Computed properties of Lu3InSe6 (R-3)

This crystal was built from Sc2Se3 (R-3) by replacing Sc by Lu, then replacing 25% of the Lu by In in an ordered pattern.

We optimised the atoms and lattice with plane-wave r2SCAN in VASP, keeping the symmetry. We then ran the hybrid HSE06 (VASP) and LAK (VASP) on the result. For comparison we relaxed it with PBEsol (VASP).

Computing times, on virtual CPUs of a shared Intel Xeon server
Method | k-points | One run
r2SCAN (VASP) | 5×5×5 | not given
r2SCAN (GPAW) | 5×5×5 | 11 min on 8 CPUs
PBEsol (VASP) | 5×5×5 | not given
LAK (VASP) | 5×5×5 | not given
mTASK (VASP) | 5×5×5 | not given
HSE06 (VASP) | 3×3×3 | not given
One run is the wall time to compute the 10-atom cell from scratch, at fixed geometry with those k-points, plus any analysis of its bands, orbitals and charges, which differs between methods.

Property | Method and value
Band gap (eV) | r2SCAN gives 1.56, HSE06 gives 2.04, PBEsol gives 1.07, LAK gives 1.86
Formation energy (eV/atom) | r2SCAN gives −1.696, PBEsol gives −1.422
Volume per atom (Å³) | r2SCAN gives 27.17, PBEsol gives 26.33
Harmonic-mean electron mass (m_e) | r2SCAN gives 0.812, PBEsol gives 0.657

In r2SCAN the gap is indirect; the valence edge is mainly Se p; the conduction edge is mainly In s, Lu d and Se p.

Its r2SCAN energy of mixing from Lu2Se3 and In2Se3 in the R-3 structure is +25 meV/atom.

The crystal is trigonal (R-3). Its primitive cell in extended XYZ format, in Å:
10
Lattice="3.4844 2.0117 6.4595 -3.4844 2.0117 6.4595 0 -4.0234 6.4595" pbc="T T T"
In 0 0 0
Lu 0 0 9.689
Lu 0 0 15.883
Lu 0 0 3.496
Se -1.034 2.076 11.253
Se 1.034 -2.076 8.126
Se 2.315 -0.143 11.253
Se -2.315 0.143 8.126
Se -1.281 -1.934 11.253
Se 1.281 1.934 8.126